Relaxed structures: BP

In BP, a fraction x of the P atoms was replaced by As. Every composition used one cell of 16 atoms with 8 of these sites, and the atoms and the lattice relaxed.

BP (P63mc), relaxed in PBEsol+D3(BJ) (Quantum ESPRESSO):
{"group": "P6_3mc", "cell": {"a": 3.157, "c": 5.239}, "sites": [["B", "2b", "1/3", "2/3", 0.5001], ["P", "2b", "1/3", "2/3", 0.8741]]}

B4AsP3 (P63mc), relaxed in PBEsol (VASP):
{"group": "P6_3mc", "cell": {"a": 6.448, "c": 5.347}, "sites": [["As", "2b", "1/3", "2/3", 0.3737], ["B", "2b", "1/3", "2/3", 0.9862], ["B", "6c", 0.1614, 0.3229, 0.5047], ["P", "6c", 0.1651, 0.3301, 0.8742]]}

B2AsP (Pmc21), relaxed in r2SCAN (VASP):
{"group": "Pmc2_1", "cell": {"a": 3.274, "b": 5.678, "c": 5.433}, "sites": [["As", "2b", 0.5, 0.1696, 0.626], ["B", "2a", 0, 0.3438, 0.4909], ["B", "2b", 0.5, 0.1771, 0.009], ["P", "2a", 0, 0.3368, 0.1258]]}

B2AsP (Pmc21), relaxed in PBEsol+D3(BJ) (Quantum ESPRESSO):
{"group": "Pmc2_1", "cell": {"a": 3.244, "b": 5.625, "c": 5.382}, "sites": [["As", "2b", 0.5, 0.1696, 0.6262], ["B", "2a", 0, 0.3442, 0.4902], ["B", "2b", 0.5, 0.1774, 0.0094], ["P", "2a", 0, 0.3368, 0.1257]]}

B8As7P (P3m1), relaxed in PBEsol (VASP):
{"group": "P3m1", "cell": {"a": 6.677, "c": 5.528}, "sites": [["As", "1b", "1/3", "2/3", 0.3726], ["As", "3d", 0.1669, 0.3338, 0.8733], ["As", "3d", 0.3361, 0.1681, 0.375], ["B", "1b", "1/3", "2/3", 0.9983], ["B", "1c", "2/3", "1/3", 0.5159], ["B", "3d", 0.1666, 0.3332, 0.4982], ["B", "3d", 0.3443, 0.1722, 0.9972], ["P", "1c", "2/3", "1/3", 0.8758]]}

BAs (P63mc), relaxed in r2SCAN (VASP):
{"group": "P6_3mc", "cell": {"a": 3.367, "c": 5.578}, "sites": [["As", "2b", "1/3", "2/3", 0.8742], ["B", "2b", "1/3", "2/3", 0.5]]}

BAs (P63mc), relaxed in PBEsol+D3(BJ) (Quantum ESPRESSO):
{"group": "P6_3mc", "cell": {"a": 3.338, "c": 5.527}, "sites": [["As", "2b", "1/3", "2/3", 0.8741], ["B", "2b", "1/3", "2/3", 0.5001]]}
